C5HfN8 (I-4)

This crystal was built from Ge5SiN8 (I-4; itself made from Ge3N4 by substitution) by replacing Ge by C, then replacing Si by Hf.

How was it computed?
Structure relaxed by PBEsol in the program VASP. Also run on that structure: the hybrid HSE06@PBE (GPAW). Relaxed separately: the machine-learned potential PET-OMat-S.

Computing times, on virtual CPUs of a shared server
Method | k-points | One run
PBEsol (VASP) | 6×6×6 | not given
HSE06@PBE (GPAW) | 3×3×3 | 3.9 min on 2 CPUs
PET-OMat-S | n/a | under 1 s on 1 CPU
One run is the wall time to compute the 14-atom cell from scratch, at fixed geometry with those k-points, plus any analysis of its bands, orbitals and charges, which differs between methods.

The cell's proportions changed by 23% as it relaxed. A machine-learned potential finds that this structure, once disturbed, distorts and gains at least 41 meV per atom. The HSE06@PBE k-mesh misses a band edge, which was reached by a step of 0.14 eV along the PBEsol bands. The formation energy's elemental references include diamond-cubic C.

What does the calculation predict?
Method | Band gap (eV) | Formation energy (eV/atom) | Volume per atom (Å³) | Harmonic-mean hole mass (m_e)
PBEsol | 1.07 | 0.158 | 8.92 | 2.98
HSE06@PBE | 2.19 | n/a | n/a | n/a
PET-OMat-S | n/a | 0.235 | 9.13 | n/a

In PBEsol the gap is indirect; the valence edge is mainly N p; the conduction edge is mainly C p and Hf d.

What is known of its stability?
At 0 K, PET-OMat-S finds it unstable against strain. In PBEsol it is unstable against its elements.

Where are the atoms?
The crystal is tetragonal, I-4 (No. 82), with a = 6.745 Å, c = 5.489 Å. Its sites are N 8g (0.010, 0.318, 0.103), 8g (0.268, 0.027, 0.321); Hf 2b (0, 0, 1/2); C 8g (0.663, 0.085, 0.114), 2c (0, 1/2, 1/4). Hf has 4 N at 2.07 Å.